Crystal record: Au4CuAgSn6 (P3m1)

Au4CuAgSn6 was derived from Au2CuSn3 (P-6m2; itself made from AuSn by substitution) by replacing 50% of the Cu by Ag in an ordered pattern.

Method
The geometry is from r2SCAN (VASP, 500 eV cutoff) under symmetry constraints. Values from PBEsol (GPAW) and the machine-learned potential MACE-MPA-0 follow a separate relaxation.

Computing times, on virtual CPUs of a shared server
Method | k-points | One run
r2SCAN (VASP) | 9×9×2 | not given
r2SCAN (GPAW) | 9×9×2 | 5 min on 8 CPUs
PBEsol (GPAW) | 9×9×2 | 2 min on 8 CPUs
LAK (VASP) | 9×9×2 | not given
MACE-MPA-0 | n/a | under 1 s on 1 CPU
One run is the wall time to compute the 12-atom cell from scratch, at fixed geometry with those k-points, plus any analysis of its bands, orbitals and charges, which differs between methods.

The density of states is a broadened average over interpolated bands, and can be 20% or more from the value at the Fermi level itself.

Structure
Trigonal, P3m1 (No. 156), with a = 4.324 Å, c = 16.492 Å
Ag 1a (0, 0, 0.0743)
Cu 1a (0, 0, 0.9165)
Sn 1c (2/3, 1/3, 0.1649), 1b (1/3, 2/3, 0.9860), 1c (2/3, 1/3, 0.5024), 1b (1/3, 2/3, 0.3312), 1c (2/3, 1/3, 0.8444), 1b (1/3, 2/3, 0.6719)
Au 1a (0, 0, 0.4167), 1a (0, 0, 0.2450), 1a (0, 0, 0.7590), 1a (0, 0, 0.5877)

Stability
At 0 K, MACE-MPA-0 finds no imaginary vibration in a supercell of 48 atoms.

Properties
Property | r2SCAN | PBEsol | MACE-MPA-0
Formation energy (eV/atom) | −0.084 | −0.170 | −0.125
Volume per atom (Å³) | 22.25 | 21.78 | 23.16
Bulk modulus (GPa) | n/a | n/a | 66
Density of states within 0.4 eV of E_F (states/eV per atom) | 0.33 | 0.34 | n/a

It has no band gap in r2SCAN.